Crystal record: W2VC3 (Cm)

This crystal was modelled from W2MoC3 (Cm; itself made from WC by substitution) by replacing Mo by V.

Method
Structure relaxed by r2SCAN in a DFT program. Relaxed separately: the hybrid HSE06.

Computing times, on virtual CPUs of a shared Intel Xeon server
Method | k-points | One run
r2SCAN | 13×13×6 | 3.7 min on 1 CPU
r2SCAN+SOC | 13×13×6 | 2.8 min on 2 CPUs
HSE06 | 11×11×5 | 2 min on 4 CPUs
PBEsol+DMFT (w2dynamics) | 12×12×6 | not given
One run is the wall time to compute the 6-atom cell from scratch, at fixed geometry with those k-points, plus any analysis of its bands, orbitals and charges, which differs between methods. DMFT's k-points and times are for primitive cells, which can have fewer atoms, and one run covers its bands and all the iterations of its loop.

The formation energy's elemental references include diamond-cubic C. The plasma energy is the unscreened one, from the bands' slopes on the Fermi surface, which was sampled on a fine grid of its own, and not on the k-mesh. It is not the plasmon's energy, which is shifted by transitions between bands. Among metals that have been measured, Drude fits to optical data mostly come within 10% of such values for simple and noble metals. They are up to about 40% lower for transition metals and their compounds, and lower still for strongly correlated ones. The mean over directions is a root mean square. Spin-orbit coupling can matter with W: in tests on metals with 5d elements, it lowered the plasma energy by 5% typically and 17% at most. The resistivity is only the part that phonons cause in a perfect, ordered crystal, by the Boltzmann equation with harmonic phonons and no thermal expansion. In tests, half of 74 compounds measured 1.1 to 2 times r2SCAN's value, or 1.2 to 2.1 times PBEsol's, in part from their defects. A quarter measured more, carbides often several times as much, and a few about a third less than was computed. Spin-orbit coupling is left out, and can matter with W: in tests with Ta, W, Re, Ir and Pt, leaving it out put the resistivity 4 to 36% low. The mean over directions is the inverse of the mean conductivity, and is near a polycrystal's value. HSE06 tends to make a metal's bands too wide and its moments too large, so a GGA is often nearer to measurement.

Structure
data_W2VC3
_symmetry_space_group_name_H-M 'Cm'
_symmetry_Int_Tables_number 8
_cell_length_a 7.477
_cell_length_b 2.892
_cell_length_c 5.712
_cell_angle_alpha 90
_cell_angle_beta 102.83
_cell_angle_gamma 90
loop_
_atom_site_label
_atom_site_fract_x
_atom_site_fract_y
_atom_site_fract_z
C1 0.3899 0 0.7251
C2 0.0554 0 0.3865
C3 0.721 0 0.0554
V1 0.0004 0 0.9989
W1 0.6685 0 0.6716
W2 0.3315 0 0.3292

Properties
Formation energy (eV/atom): r2SCAN gives −0.212, HSE06 gives −0.174
Volume per atom (Å³): r2SCAN gives 10.04, HSE06 gives 9.88
Resistivity from phonons at 300 K (mean over directions), in μΩ cm: r2SCAN gives 34.6
Drude plasma energy (mean over directions), in eV: r2SCAN gives 4.04

It has no band gap in r2SCAN, and the states at the Fermi level are mainly V d and W d. It has none in HSE06 either. PBEsol in a DFT program disagrees on the resistivity from phonons at 300 K (mean over directions), giving 25.3 μΩ cm. Dynamical mean-field theory (PBEsol+DMFT in w2dynamics; U = 4.9 eV and J = 0.64 eV on V d) describes the paramagnet at 600 K. Such results depend on U and J. The paramagnet is a Fermi liquid. It has a mass enhancement of 1.1 and no large unscreened d moment.

Stability
At 0 K, r2SCAN finds no imaginary vibration in a supercell of 300 atoms.